Relaxed structures: HfNbC2

In HfNbC2, one Nb atom in 7 was replaced by Ti, Zr or Mo. All runs used one cell of 28 atoms, in which the atoms and the lattice relaxed.

Ti substituting for Nb in HfNbC2 (R-3m), 1 in 7, relaxed in r2SCAN (VASP):
{"group": "R-3", "cell": {"a": 8.491, "c": 15.77}, "sites": [["C", "6c", 0, 0, 0.2479], ["C", "18f", 0.0474, 0.8107, 0.4196], ["C", "18f", 0.0478, 0.8095, 0.9146], ["Hf", "3a", 0, 0, 0], ["Hf", "18f", 0.0481, 0.8107, 0.666], ["Nb", "18f", 0.0485, 0.8092, 0.1671], ["Ti", "3b", 0, 0, 0.5]]}

Ti substituting for Nb in HfNbC2 (R-3m), 1 in 7, relaxed in PBEsol (Quantum ESPRESSO):
{"group": "R-3", "cell": {"a": 8.438, "c": 15.674}, "sites": [["C", "6c", 0, 0, 0.2475], ["C", "18f", 0.0473, 0.8108, 0.42], ["C", "18f", 0.0478, 0.8095, 0.9142], ["Hf", "3a", 0, 0, 0], ["Hf", "18f", 0.0479, 0.8104, 0.6661], ["Nb", "18f", 0.0486, 0.8093, 0.167], ["Ti", "3b", 0, 0, 0.5]]}

Zr substituting for Nb in HfNbC2 (R-3m), 1 in 7, relaxed in r2SCAN (VASP):
{"group": "R-3", "cell": {"a": 8.538, "c": 15.852}, "sites": [["C", "6c", 0, 0, 0.2477], ["C", "18f", 0.0476, 0.81, 0.9146], ["C", "18f", 0.0491, 0.8062, 0.4179], ["Hf", "3a", 0, 0, 0], ["Hf", "18f", 0.0492, 0.8107, 0.6665], ["Nb", "18f", 0.0469, 0.81, 0.1669], ["Zr", "3b", 0, 0, 0.5]]}

Zr substituting for Nb in HfNbC2 (R-3m), 1 in 7, relaxed in PBEsol (Quantum ESPRESSO):
{"group": "R-3", "cell": {"a": 8.484, "c": 15.754}, "sites": [["C", "6c", 0, 0, 0.2526], ["C", "18f", 0.0475, 0.2376, 0.4142], ["C", "18f", 0.0491, 0.2429, 0.9183], ["Hf", "3b", 0, 0, 0.5], ["Hf", "18f", 0.0492, 0.2384, 0.1665], ["Nb", "18f", 0.0469, 0.237, 0.6669], ["Zr", "3a", 0, 0, 0]]}

Mo substituting for Nb in HfNbC2 (R-3m), 1 in 7, relaxed in r2SCAN (VASP):
{"group": "R-3", "cell": {"a": 8.484, "c": 15.784}, "sites": [["C", "6c", 0, 0, 0.2522], ["C", "18f", 0.0468, 0.2384, 0.4143], ["C", "18f", 0.0472, 0.2377, 0.9188], ["Hf", "3b", 0, 0, 0.5], ["Hf", "18f", 0.0469, 0.2376, 0.1665], ["Mo", "3a", 0, 0, 0], ["Nb", "18f", 0.049, 0.2405, 0.6668]]}

Mo substituting for Nb in HfNbC2 (R-3m), 1 in 7, relaxed in PBEsol (Quantum ESPRESSO):
{"group": "R-3", "cell": {"a": 8.43, "c": 15.689}, "sites": [["C", "6c", 0, 0, 0.2474], ["C", "18f", 0.0469, 0.8101, 0.4193], ["C", "18f", 0.0472, 0.8088, 0.9139], ["Hf", "3a", 0, 0, 0], ["Hf", "18f", 0.0468, 0.809, 0.6666], ["Mo", "3b", 0, 0, 0.5], ["Nb", "18f", 0.0487, 0.8089, 0.1668]]}
